Relaxed structures: Hf2Ge

In Hf2Ge, one Ge atom in 8 was replaced by Li or Cu. All runs used one cell of 24 atoms, in which the atoms and the lattice relaxed.

Li substituting for Ge in Hf2Ge (I4/mcm), 1 in 8, relaxed in r2SCAN:
{"group": "I422", "cell": {"a": 9.355, "c": 10.553}, "sites": [["Ge", "2a", 0, 0, 0], ["Ge", "4c", 0, 0.5, 0], ["Ge", "4d", 0, 0.5, 0.25], ["Ge", "4e", 0, 0, 0.2592], ["Hf", "16k", 0.0945, 0.249, 0.8751], ["Hf", "16k", 0.0965, 0.2524, 0.3731], ["Li", "2b", 0, 0, 0.5]]}

Li substituting for Ge in Hf2Ge (I4/mcm), 1 in 8, relaxed in PBEsol:
{"group": "I422", "cell": {"a": 9.274, "c": 10.491}, "sites": [["Ge", "2a", 0, 0, 0], ["Ge", "4c", 0, 0.5, 0], ["Ge", "4d", 0, 0.5, 0.25], ["Ge", "4e", 0, 0, 0.2592], ["Hf", "16k", 0.0944, 0.2489, 0.8753], ["Hf", "16k", 0.0962, 0.2522, 0.3737], ["Li", "2b", 0, 0, 0.5]]}

Li substituting for Ge in Hf2Ge (I4/mcm), 1 in 8, relaxed in HSE06:
{"group": "I422", "cell": {"a": 9.394, "c": 10.555}, "sites": [["Ge", "2a", 0, 0, 0], ["Ge", "4c", 0, 0.5, 0], ["Ge", "4d", 0, 0.5, 0.25], ["Ge", "4e", 0, 0, 0.2584], ["Hf", "16k", 0.0947, 0.2491, 0.8747], ["Hf", "16k", 0.0968, 0.2526, 0.3725], ["Li", "2b", 0, 0, 0.5]]}

Cu substituting for Ge in Hf2Ge (I4/mcm), 1 in 8, relaxed in r2SCAN:
{"group": "I422", "cell": {"a": 9.338, "c": 10.539}, "sites": [["Cu", "2b", 0, 0, 0.5], ["Ge", "2a", 0, 0, 0], ["Ge", "4c", 0, 0.5, 0], ["Ge", "4d", 0, 0.5, 0.25], ["Ge", "4e", 0, 0, 0.2582], ["Hf", "16k", 0.0942, 0.2487, 0.8751], ["Hf", "16k", 0.0953, 0.2497, 0.3759]]}

Cu substituting for Ge in Hf2Ge (I4/mcm), 1 in 8, relaxed in PBEsol:
{"group": "I422", "cell": {"a": 9.258, "c": 10.48}, "sites": [["Cu", "2b", 0, 0, 0.5], ["Ge", "2a", 0, 0, 0], ["Ge", "4c", 0, 0.5, 0], ["Ge", "4d", 0, 0.5, 0.25], ["Ge", "4e", 0, 0, 0.2578], ["Hf", "16k", 0.0942, 0.2487, 0.8752], ["Hf", "16k", 0.095, 0.2495, 0.3761]]}

Cu substituting for Ge in Hf2Ge (I4/mcm), 1 in 8, relaxed in HSE06:
{"group": "I422", "cell": {"a": 9.385, "c": 10.535}, "sites": [["Cu", "2b", 0, 0, 0.5], ["Ge", "2a", 0, 0, 0], ["Ge", "4c", 0, 0.5, 0], ["Ge", "4d", 0, 0.5, 0.25], ["Ge", "4e", 0, 0, 0.2577], ["Hf", "16k", 0.0946, 0.2489, 0.8746], ["Hf", "16k", 0.0961, 0.2505, 0.3747]]}
